Computed properties of ScMg2TaO6 (Fm-3m)

This crystal was derived from ScPb2TaO6 (Fm-3m) by replacing Pb by Mg.

Quantum ESPRESSO relaxed the cell in PBE, with GBRV 1.5 ultrasoft PBE pseudopotentials, cutoffs of 50 Ry for the orbitals and 400 Ry for the density, and Gaussian smearing of 0.02 eV. That geometry also served for the hybrid PBEsol0 (VASP). A copy was also relaxed with the machine-learned potential MACE-MPA-0 and LDA (VASP).

Computing times, on virtual CPUs of a shared server
Method | k-points | One run
PBE (Quantum ESPRESSO) | 5×5×5 | 3.1 min on 1 CPU
LDA (VASP) | 5×5×5 | not given
PBEsol0 (VASP) | 3×3×3 | not given
MACE-MPA-0 | n/a | under 1 s on 1 CPU
One run is the wall time to compute the 10-atom cell from scratch, at fixed geometry with those k-points, plus any analysis of its bands, orbitals and charges, which differs between methods.

A machine-learned potential finds that this structure, once disturbed, distorts and gains at least 468 meV per atom.

The crystal is cubic, Fm-3m (No. 225), with a = 7.990 Å. Its sites are O 24e (0, 0, 0.254); Sc 4a (0, 0, 0); Ta 4b (0, 0, 1/2); Mg 8c (1/4, 1/4, 1/4). Sc has 6 O at 2.03 Å; Ta has 6 O at 1.97 Å.

Property | PBE | PBEsol0 | MACE-MPA-0 | LDA
Band gap (eV) | 1.06 | 3.05 | n/a | 1.09
Formation energy (eV/atom) | −2.463 | n/a | −2.635 | −2.817
Volume per atom (Å³) | 12.75 | n/a | 12.96 | 12.21
Harmonic-mean electron mass (m_e) | 0.269 | n/a | n/a | 0.269
Highest TO phonon at Γ (cm⁻¹) | n/a | n/a | 903 | n/a

In PBE the gap is direct; the valence edge is mainly O p; the conduction edge is mainly Mg s.

At 0 K, PBE in the program VASP finds it unstable, with imaginary vibration at the zone centre (down to 304i cm⁻¹).